Orthorhombic SrScFe2O5 from first principles

The starting structure is that of BaDyFe2O5 (Pmma), with Dy replaced by Sc, and Ba replaced by Sr.

VASP relaxed the atoms and the lattice in PBE+U, with PBE PAW potentials (O, Sc_sv, Fe_pv, Sr_sv), a 520 eV cutoff, Gaussian smearing of 0.05 eV, U = 5.3 eV on Fe d and 3×6×3 k-points along the computed cell's own vectors. r2SCAN was run once at that geometry, with no U, from the same starting spins. The spins are collinear and spin–orbit coupling is left out, so no moment has an orbital part. An atom's moment is the part within a sphere round it, so the atoms' moments needn't add up to the cell's. In a test, such moments on V to Ni lay typically 0.2 to 0.4 μB from measured ordered moments. In a test, a search of spin orders like the one below ended with antiparallel spins for three in four known antiferromagnets, and with parallel ones for seven in eight ferromagnets.

Computing times, on virtual CPUs of a shared server
Method | k-points | Work | Runs | Total CPU time
PBE+U (VASP) | 3×6×3 | 1 cell of 18 atoms, relaxed | 9 | 1.9 h
r2SCAN (VASP) | 3×6×3 | 1 cell of 18 atoms, fixed geometry | 1 | 60 min
A total includes any relaxation, mostly from another method's geometry, and further runs for band edges, spin states, other properties or references, whose cells and meshes can differ.

A machine-learned potential finds that the relaxed structure, once disturbed, distorts and gains about 80 meV per atom or more. The atoms moved far, or the cell changed much in shape, as it relaxed. So its bonds may not be those of the starting structure. The PBE+U formation energy is against the pure elements, each relaxed by the same method but with no U on Fe. It includes the fitted corrections of Wang et al. (2021) that the Materials Project uses: −0.687 eV for each O and −2.256 eV for each Fe. In a test on known compounds, such values lay typically 0.05 eV per atom from measured enthalpies, and over 0.18 in one case of ten. It doesn't show whether the crystal is stable against other compounds.

The crystal is orthorhombic (Pmma). Its 18-atom cell in extended XYZ format, in Å:
18
Lattice="7.7794 0 0 0 3.7758 0 0 0 7.8205" pbc="T T T"
O 3.746 1.888 5.22
O 4.033 1.888 2.6
O 0.143 1.888 5.22
O 7.636 1.888 2.6
O 5.835 0 4.673
O 1.945 0 3.147
O 1.945 0 6.087
O 5.835 0 1.734
O 1.945 1.888 0.233
O 5.835 1.888 7.587
Sc 3.89 0 3.91
Sc 0 0 3.91
Fe 1.945 1.888 5.982
Fe 5.835 1.888 1.839
Fe 5.835 1.888 5.615
Fe 1.945 1.888 2.206
Sr 3.89 0 0
Sr 0 0 0

Spin moments in μB, in the same order of atoms:
PBE+U: 0.09 0.09 0.09 0.09 −0.03 −0.03 0.20 0.20 0.04 0.04 0.01 0.01 4.22 4.22 −3.65 −3.65 0.00 0.00
r2SCAN: 0.08 0.08 0.08 0.08 −0.09 −0.09 0.24 0.24 −0.01 −0.01 0.02 0.02 3.90 3.90 −3.56 −3.56 0.00 0.00

Net spin moment of the 18-atom cell: PBE+U gives 2.00 μB, r2SCAN gives 1.38 μB
Formation energy: PBE+U gives −2.490 eV/atom
Volume: PBE+U gives 12.76 Å³ per atom

In PBE+U the state given has antiparallel spins that don't cancel, and a gap at the computed k-points. Its spins started with sizes of 5 μB on Fe. The crystal was first relaxed from a start with parallel spins, and two other patterns of signs were then tried at that geometry. The lower lay 73 meV per atom of Fe below the first state, so it was relaxed in its turn and is the one given. The first had parallel spins, with a net moment of 18.00 μB for this cell. An order that wasn't tried may lie lower. The relaxation kept the symmetry of the atoms and their starting spins. Any distortions of under 0.02 Å were then averaged out. r2SCAN reached another spin state than PBE+U did.